Relaxed structures: MgCd2ZnTe4

Films of MgCd2ZnTe4 with (010) faces were cut to different thicknesses. Each has the bulk's composition, and bare surfaces. Indices refer to the conventional cell of the ordered crystal (Cm). On the hexagonal axes of the simpler crystal in which Mg and Zn aren't told apart, (010) is of the type {11-20}. The in-plane lattice was held at the bulk's, and all atoms relaxed.

The (010) surface of MgCd2ZnTe4 (Cm), 4.6 Å film, relaxed in PBE (VASP):
16
Lattice="7.9508 0 0 -2.6309 14.9607 0 0 0 15.2911" pbc="T T F"
Te 1.526 1.061 6.112
Te 6.753 4.772 6.314
Te 4.18 8.708 6.277
Te 1.626 12.202 6.345
Mg 1.114 3.547 7.26
Zn 3.802 11.097 7.33
Cd 1.171 14.829 7.261
Cd 6.413 7.367 7.362
Cd 5.098 14.847 7.929
Zn 5.118 3.617 7.961
Cd 2.487 7.349 8.031
Mg -0.202 11.027 8.031
Te 2.941 4.722 8.947
Te 5.496 1.228 9.014
Te 5.437 12.252 8.977
Te 0.211 8.541 9.18

The (010) surface of MgCd2ZnTe4 (Cm), 6.9 Å film, relaxed in PBE (VASP):
24
Lattice="7.9508 0 0 -2.6309 14.9607 0 0 0 17.5822" pbc="T T F"
Te 1.331 0.933 6.246
Te 3.947 8.582 6.279
Te 6.567 4.594 6.413
Te 1.472 12.094 6.354
Cd 6.358 7.334 6.94
Cd 1.18 14.811 6.949
Mg 1.141 3.587 6.961
Zn 3.768 11.072 7.074
Cd 0.243 0.178 8.791
Te 5.486 1.186 8.791
Zn 5.541 3.91 8.791
Te 2.902 4.742 8.791
Cd 2.907 7.656 8.791
Te 0.162 8.537 8.791
Mg 0.233 11.356 8.791
Te 5.434 12.207 8.791
Zn 3.768 11.072 10.508
Mg 1.141 3.587 10.621
Cd 6.358 7.334 10.642
Cd 1.18 14.811 10.633
Te 6.567 4.594 11.169
Te 1.472 12.094 11.229
Te 1.331 0.933 11.337
Te 3.947 8.582 11.303

The (010) surface of MgCd2ZnTe4 (Cm), 9.2 Å film, relaxed in PBE (VASP):
32
Lattice="7.9508 0 0 -2.6309 14.9607 0 0 0 19.8732" pbc="T T F"
Te 1.334 0.937 6.132
Te 3.993 8.601 6.215
Te 1.49 12.1 6.318
Te 6.558 4.607 6.419
Cd 1.107 14.785 7.042
Mg 1.053 3.501 7.124
Cd 6.324 7.318 7.099
Zn 3.736 11.037 7.16
Cd 0.101 0.053 8.521
Cd 2.814 7.593 8.586
Mg 0.164 11.317 8.648
Zn 5.42 3.839 8.678
Te 5.414 1.138 8.874
Te 2.847 4.716 8.861
Te 0.121 8.513 8.937
Te 5.377 12.149 8.891
Te 1.436 1.032 10.936
Te 6.692 4.668 10.982
Te 4.098 8.619 10.999
Te 1.532 12.196 11.013
Mg 1.479 3.837 11.225
Zn 4.105 11.319 11.195
Cd 4.129 0.113 11.287
Cd -1.215 7.534 11.352
Zn 5.051 3.557 12.713
Mg -0.262 10.981 12.749
Cd 2.422 7.305 12.831
Cd 5.008 14.798 12.775
Te 5.243 12.087 13.454
Te 2.805 4.62 13.555
Te 5.308 1.121 13.659
Te 0.018 8.418 13.741

The (010) surface of MgCd2ZnTe4 (Cm), 11.5 Å film, relaxed in PBE (VASP):
40
Lattice="7.9508 0 0 -2.6309 14.9607 0 0 0 22.1643" pbc="T T F"
Te 1.278 0.895 6.186
Te 3.934 8.587 6.227
Te 1.452 12.068 6.349
Te 6.519 4.56 6.453
Cd 6.282 7.29 6.998
Cd 1.085 14.764 6.994
Mg 1.043 3.491 7.079
Zn 3.721 11.032 7.149
Cd 0.114 0.066 8.645
Cd 2.815 7.592 8.649
Mg 0.151 11.306 8.714
Te 5.409 1.137 8.788
Zn 5.42 3.837 8.763
Te 2.842 4.71 8.802
Te 0.109 8.501 8.787
Te 5.369 12.146 8.872
Cd 4.094 0.07 11.082
Te 1.384 1.002 11.082
Mg 1.432 3.83 11.082
Te 6.633 4.63 11.082
Cd -1.261 7.505 11.082
Te 4.035 8.587 11.082
Zn 4.068 11.287 11.082
Te 1.499 12.156 11.082
Te 5.369 12.146 13.293
Te 5.409 1.137 13.376
Zn 5.42 3.837 13.401
Te 2.842 4.71 13.362
Te 0.109 8.501 13.377
Cd 0.114 0.066 13.52
Cd 2.815 7.592 13.516
Mg 0.151 11.306 13.45
Zn 3.721 11.032 15.016
Mg 1.043 3.491 15.085
Cd 6.282 7.29 15.167
Cd 1.085 14.764 15.171
Te 6.519 4.56 15.712
Te 1.452 12.068 15.815
Te 3.934 8.587 15.937
Te 1.278 0.895 15.979
